NiAgRh3 (Cm)

This crystal was derived from NiAgCu3 (Cm; itself made from Cu by substitution) by replacing Cu by Rh.

Method
Quantum ESPRESSO relaxed the cell in PBEsol, with GBRV 1.5 ultrasoft PBEsol pseudopotentials, cutoffs of 50 Ry for the orbitals and 400 Ry for the density, and Gaussian smearing of 0.1 eV. That geometry also served for r2SCAN (VASP). A copy was also relaxed with the machine-learned potential MACE-MPA-0.

Computing times, on virtual CPUs of a shared Intel Xeon server
Method | k-points | One run
PBEsol (Quantum ESPRESSO) | 15×15×15 | 14 min on 16 CPUs
r2SCAN (VASP) | 15×15×15 | not given
MACE-MPA-0 | n/a | under 1 s on 1 CPU
One run is the wall time to compute the 5-atom cell from scratch, at fixed geometry with those k-points, plus any analysis of its bands, orbitals and charges, which differs between methods.

The density of states is a broadened average over interpolated bands, and can be 20% or more from the value at the Fermi level itself. The spins were started parallel, and another order may lie lower.

Structure
The crystal is monoclinic (Cm). Its primitive cell in JSON:
{"lattice_angstrom": [[0.0, -2.6916, 0.0], [-4.4619, 1.3458, 0.0459], [-1.159, 1.3458, -5.6451]], "species": ["Ni", "Rh", "Rh", "Rh", "Ag"], "fractional": [[0.794, 0.3884, 0.1996], [0.9977, 0.0103, 0.9851], [0.2084, 0.5948, 0.822], [0.4052, 0.2096, 0.6009], [0.5947, 0.7969, 0.3925]]}

Properties
Property | PBEsol | MACE-MPA-0 | r2SCAN
Formation energy (eV/atom) | 0.179 | 0.173 | n/a
Spin moment per atom (μB) | 0.17 | n/a | 0.33
Volume per atom (Å³) | 13.59 | 14.29 | n/a
Bulk modulus (GPa) | n/a | 186 | n/a
Density of states at E_F (states/eV per atom) | 1.45 | n/a | 1.22

It has no band gap in PBEsol, and the states at the Fermi level are mainly Rh d and Ni d.

Stability
At 0 K, MACE-MPA-0 finds no imaginary vibration in a supercell of 80 atoms. In PBEsol it is unstable against its elements.